Computed properties of Rb2Pb2Cl5Br (P4/mmm)

This crystal was built from Cs2Pb2Cl5Br (P4/mmm; itself made from CsPbI2Br by substitution) by replacing Cs by Rb.

How was it computed?
Structure relaxed by r2SCAN in the program VASP. Also run on that structure: the hybrid HSE06@PBE (GPAW). Relaxed separately: PBE (VASP).

Computing times, on virtual CPUs of a shared server
Method | k-points | One run
r2SCAN (VASP) | 5×5×2 | not given
PBE (VASP) | 5×5×2 | not given
HSE06@PBE (GPAW) | 3×3×1 | 51 s on 4 CPUs
One run is the wall time to compute the 10-atom cell from scratch, at fixed geometry with those k-points, plus any analysis of its bands, orbitals and charges, which differs between methods.

A machine-learned potential finds that this structure, once disturbed, distorts and gains at least 48 meV per atom. Spin-orbit coupling is left out of the properties listed below, though the crystal holds Pb. The formation energy's elemental references include the Br2 molecule.

Where are the atoms?
data_Rb2Pb2Cl5Br
_symmetry_space_group_name_H-M 'P4/mmm'
_symmetry_Int_Tables_number 123
_cell_length_a 5.641
_cell_length_b 5.641
_cell_length_c 11.618
_cell_angle_alpha 90
_cell_angle_beta 90
_cell_angle_gamma 90
loop_
_atom_site_label
_atom_site_fract_x
_atom_site_fract_y
_atom_site_fract_z
Cl1 0 0 0
Cl2 0 0.5 0.2366
Br1 0 0 0.5
Rb1 0.5 0.5 0
Rb2 0.5 0.5 0.5
Pb1 0 0 0.2412

What does the calculation predict?
Band gap (eV): r2SCAN gives 2.30, HSE06@PBE gives 2.54, PBE gives 2.02
Formation energy (eV/atom): r2SCAN gives −1.659, PBE gives −1.470
Volume per atom (Å³): r2SCAN gives 36.97, PBE gives 38.09
Harmonic-mean electron mass (m_e): r2SCAN gives 0.269, PBE gives 0.265
Harmonic-mean hole mass (m_e): r2SCAN gives 0.21, PBE gives 0.21

In r2SCAN the gap is direct; the valence edge is mainly Cl p and Pb s; the conduction edge is mainly Pb p.

What is known of its stability?
At 0 K, local-orbital PBE in the program CP2K finds it unstable, with imaginary vibration at the zone centre (down to 43i cm⁻¹).